Relaxed structures: TiRh2Pd

In TiRh2Pd, every Ti atom was replaced by Zr, Nb or Hf. Each began in the structure of TiRh2Pd, and the atoms and the lattice relaxed within its symmetry.

TiRh2Pd (P4/mmm), relaxed in WC (Quantum ESPRESSO):
{"group": "P4/mmm", "cell": {"a": 3.864, "c": 3.763}, "sites": [["Pd", "1c", 0.5, 0.5, 0], ["Rh", "2e", 0, 0.5, 0.5], ["Ti", "1a", 0, 0, 0]]}

TiRh2Pd (P4/mmm), relaxed in r2SCAN-L (VASP):
{"group": "P4/mmm", "cell": {"a": 3.905, "c": 3.789}, "sites": [["Pd", "1c", 0.5, 0.5, 0], ["Rh", "2e", 0, 0.5, 0.5], ["Ti", "1a", 0, 0, 0]]}

TiRh2Pd (P4/mmm), relaxed in LAK (VASP):
{"group": "P4/mmm", "cell": {"a": 3.955, "c": 3.823}, "sites": [["Pd", "1c", 0.5, 0.5, 0], ["Rh", "2e", 0, 0.5, 0.5], ["Ti", "1a", 0, 0, 0]]}

TiRh2Pd (P4/mmm), relaxed in HSE06 (our DFT code):
{"group": "P4/mmm", "cell": {"a": 3.869, "c": 3.74}, "sites": [["Pd", "1c", 0.5, 0.5, 0], ["Rh", "2e", 0, 0.5, 0.5], ["Ti", "1a", 0, 0, 0]]}

ZrRh2Pd (P4/mmm), relaxed in PBEsol (our DFT code):
{"group": "P4/mmm", "cell": {"a": 3.962, "c": 3.851}, "sites": [["Pd", "1c", 0.5, 0.5, 0], ["Rh", "2e", 0, 0.5, 0.5], ["Zr", "1a", 0, 0, 0]]}

ZrRh2Pd (P4/mmm), relaxed in WC (Quantum ESPRESSO):
{"group": "P4/mmm", "cell": {"a": 3.975, "c": 3.865}, "sites": [["Pd", "1c", 0.5, 0.5, 0], ["Rh", "2e", 0, 0.5, 0.5], ["Zr", "1a", 0, 0, 0]]}

ZrRh2Pd (P4/mmm), relaxed in r2SCAN-L (VASP):
{"group": "P4/mmm", "cell": {"a": 4.018, "c": 3.893}, "sites": [["Pd", "1c", 0.5, 0.5, 0], ["Rh", "2e", 0, 0.5, 0.5], ["Zr", "1a", 0, 0, 0]]}

ZrRh2Pd (P4/mmm), relaxed in LAK (VASP):
{"group": "P4/mmm", "cell": {"a": 4.076, "c": 3.934}, "sites": [["Pd", "1c", 0.5, 0.5, 0], ["Rh", "2e", 0, 0.5, 0.5], ["Zr", "1a", 0, 0, 0]]}

ZrRh2Pd (P4/mmm), relaxed in HSE06 (our DFT code):
{"group": "P4/mmm", "cell": {"a": 3.979, "c": 3.848}, "sites": [["Pd", "1c", 0.5, 0.5, 0], ["Rh", "2e", 0, 0.5, 0.5], ["Zr", "1a", 0, 0, 0]]}

NbRh2Pd (P4/mmm), relaxed in WC (Quantum ESPRESSO):
{"group": "P4/mmm", "cell": {"a": 3.924, "c": 3.79}, "sites": [["Nb", "1a", 0, 0, 0], ["Pd", "1c", 0.5, 0.5, 0], ["Rh", "2e", 0, 0.5, 0.5]]}

NbRh2Pd (P4/mmm), relaxed in r2SCAN-L (VASP):
{"group": "P4/mmm", "cell": {"a": 3.964, "c": 3.814}, "sites": [["Nb", "1a", 0, 0, 0], ["Pd", "1c", 0.5, 0.5, 0], ["Rh", "2e", 0, 0.5, 0.5]]}

NbRh2Pd (P4/mmm), relaxed in LAK (VASP):
{"group": "P4/mmm", "cell": {"a": 4.028, "c": 3.856}, "sites": [["Nb", "1a", 0, 0, 0], ["Pd", "1c", 0.5, 0.5, 0], ["Rh", "2e", 0, 0.5, 0.5]]}

NbRh2Pd (P4/mmm), relaxed in HSE06 (our DFT code):
{"group": "P4/mmm", "cell": {"a": 3.919, "c": 3.774}, "sites": [["Nb", "1a", 0, 0, 0], ["Pd", "1c", 0.5, 0.5, 0], ["Rh", "2e", 0, 0.5, 0.5]]}

HfRh2Pd (P4/mmm), relaxed in PBEsol (our DFT code):
{"group": "P4/mmm", "cell": {"a": 3.95, "c": 3.841}, "sites": [["Hf", "1a", 0, 0, 0], ["Pd", "1c", 0.5, 0.5, 0], ["Rh", "2e", 0, 0.5, 0.5]]}

HfRh2Pd (P4/mmm), relaxed in WC (Quantum ESPRESSO):
{"group": "P4/mmm", "cell": {"a": 3.961, "c": 3.852}, "sites": [["Hf", "1a", 0, 0, 0], ["Pd", "1c", 0.5, 0.5, 0], ["Rh", "2e", 0, 0.5, 0.5]]}

HfRh2Pd (P4/mmm), relaxed in r2SCAN-L (VASP):
{"group": "P4/mmm", "cell": {"a": 3.998, "c": 3.873}, "sites": [["Hf", "1a", 0, 0, 0], ["Pd", "1c", 0.5, 0.5, 0], ["Rh", "2e", 0, 0.5, 0.5]]}

HfRh2Pd (P4/mmm), relaxed in LAK (VASP):
{"group": "P4/mmm", "cell": {"a": 4.051, "c": 3.906}, "sites": [["Hf", "1a", 0, 0, 0], ["Pd", "1c", 0.5, 0.5, 0], ["Rh", "2e", 0, 0.5, 0.5]]}

HfRh2Pd (P4/mmm), relaxed in HSE06 (our DFT code):
{"group": "P4/mmm", "cell": {"a": 3.972, "c": 3.838}, "sites": [["Hf", "1a", 0, 0, 0], ["Pd", "1c", 0.5, 0.5, 0], ["Rh", "2e", 0, 0.5, 0.5]]}

ZrRh2Pd (P4/mmm), held on the lattice of TiRh2Pd, relaxed in r2SCAN (our DFT code):
{"group": "P4/mmm", "cell": {"a": 3.882, "c": 3.763}, "sites": [["Pd", "1c", 0.5, 0.5, 0], ["Rh", "2e", 0, 0.5, 0.5], ["Zr", "1a", 0, 0, 0]]}

ZrRh2Pd (P4/mmm), held on the lattice of TiRh2Pd, relaxed in PBEsol (our DFT code):
{"group": "P4/mmm", "cell": {"a": 3.854, "c": 3.749}, "sites": [["Pd", "1c", 0.5, 0.5, 0], ["Rh", "2e", 0, 0.5, 0.5], ["Zr", "1a", 0, 0, 0]]}

ZrRh2Pd (P4/mmm), held on the lattice of TiRh2Pd, relaxed in WC (Quantum ESPRESSO):
{"group": "P4/mmm", "cell": {"a": 3.864, "c": 3.763}, "sites": [["Pd", "1c", 0.5, 0.5, 0], ["Rh", "2e", 0, 0.5, 0.5], ["Zr", "1a", 0, 0, 0]]}

ZrRh2Pd (P4/mmm), held on the lattice of TiRh2Pd, relaxed in r2SCAN-L (VASP):
{"group": "P4/mmm", "cell": {"a": 3.905, "c": 3.789}, "sites": [["Pd", "1c", 0.5, 0.5, 0], ["Rh", "2e", 0, 0.5, 0.5], ["Zr", "1a", 0, 0, 0]]}

ZrRh2Pd (P4/mmm), held on the lattice of TiRh2Pd, relaxed in LAK (VASP):
{"group": "P4/mmm", "cell": {"a": 3.955, "c": 3.823}, "sites": [["Pd", "1c", 0.5, 0.5, 0], ["Rh", "2e", 0, 0.5, 0.5], ["Zr", "1a", 0, 0, 0]]}

ZrRh2Pd (P4/mmm), held on the lattice of TiRh2Pd, relaxed in HSE06 (our DFT code):
{"group": "P4/mmm", "cell": {"a": 3.869, "c": 3.741}, "sites": [["Pd", "1c", 0.5, 0.5, 0], ["Rh", "2e", 0, 0.5, 0.5], ["Zr", "1a", 0, 0, 0]]}
